Relaxed structures: BaSrMn2O5

One point defect at a time was put into BaSrMn2O5: O vacancy (site 1 of 2); Sr interstitial. The perfect cell has 36 atoms. Its lattice was held, and the atoms relaxed.

A neutral O vacancy (site 1 of 2) in BaSrMn2O5 (P4/mmm), 36-atom cell, spin-polarized, not the ground state, relaxed in r2SCAN:
{"group": "I4/mmm", "cell": {"a": 7.822, "c": 15.595}, "sites": [["Ba", "8h", 0.2457, 0.2457, 0], ["Mn", "4e", 0, 0, 0.1293], ["Mn", "4e", 0, 0, 0.369], ["Mn", "8g", 0, 0.5, 0.1261], ["O", "2a", 0, 0, 0], ["O", "4c", 0, 0.5, 0], ["O", "16n", 0, 0.2461, 0.361], ["O", "16n", 0, 0.2512, 0.1441], ["Sr", "8f", 0.25, 0.25, 0.25]]}

A neutral O vacancy (site 1 of 2) in BaSrMn2O5 (P4/mmm), 36-atom cell, spin-polarized, not the ground state, relaxed in PBEsol:
{"group": "I4/mmm", "cell": {"a": 7.753, "c": 15.377}, "sites": [["Ba", "8h", 0.248, 0.248, 0], ["Mn", "4e", 0, 0, 0.1284], ["Mn", "4e", 0, 0, 0.3643], ["Mn", "8g", 0, 0.5, 0.1257], ["O", "2a", 0, 0, 0], ["O", "4c", 0, 0.5, 0], ["O", "16n", 0, 0.2476, 0.3617], ["O", "16n", 0, 0.2515, 0.1413], ["Sr", "8f", 0.25, 0.25, 0.25]]}

A neutral Sr interstitial in BaSrMn2O5 (P4/mmm), 36-atom cell, spin-polarized, not the ground state, relaxed in r2SCAN:
{"group": "I4mm", "cell": {"a": 7.822, "c": 15.595}, "sites": [["Ba", "2a", 0, 0, 0.0725], ["Ba", "2a", 0, 0, 0.4958], ["Ba", "4b", 0, 0.5, 0.4964], ["Mn", "8c", 0.247, 0.247, 0.6261], ["Mn", "8c", 0.2471, 0.2471, 0.3672], ["O", "8c", 0.2238, 0.2238, 0.9956], ["O", "8d", 0, 0.2491, 0.6282], ["O", "8d", 0, 0.2494, 0.3643], ["O", "8d", 0, 0.2538, 0.8363], ["O", "8d", 0, 0.2573, 0.1581], ["Sr", "2a", 0, 0, 0.2661], ["Sr", "2a", 0, 0, 0.7244], ["Sr", "2a", 0, 0, 0.9079], ["Sr", "4b", 0, 0.5, 0.2477]]}

A neutral Sr interstitial in BaSrMn2O5 (P4/mmm), 36-atom cell, spin-polarized, not the ground state, relaxed in PBEsol:
{"group": "I4mm", "cell": {"a": 7.753, "c": 15.377}, "sites": [["Ba", "2a", 0, 0, 0.0731], ["Ba", "2a", 0, 0, 0.4957], ["Ba", "4b", 0, 0.5, 0.4965], ["Mn", "8c", 0.2471, 0.2471, 0.6263], ["Mn", "8c", 0.2474, 0.2474, 0.3671], ["O", "8c", 0.2245, 0.2245, 0.9954], ["O", "8d", 0, 0.2492, 0.6276], ["O", "8d", 0, 0.2494, 0.3647], ["O", "8d", 0, 0.2549, 0.8375], ["O", "8d", 0, 0.2586, 0.1569], ["Sr", "2a", 0, 0, 0.2662], ["Sr", "2a", 0, 0, 0.7243], ["Sr", "2a", 0, 0, 0.9081], ["Sr", "4b", 0, 0.5, 0.2478]]}
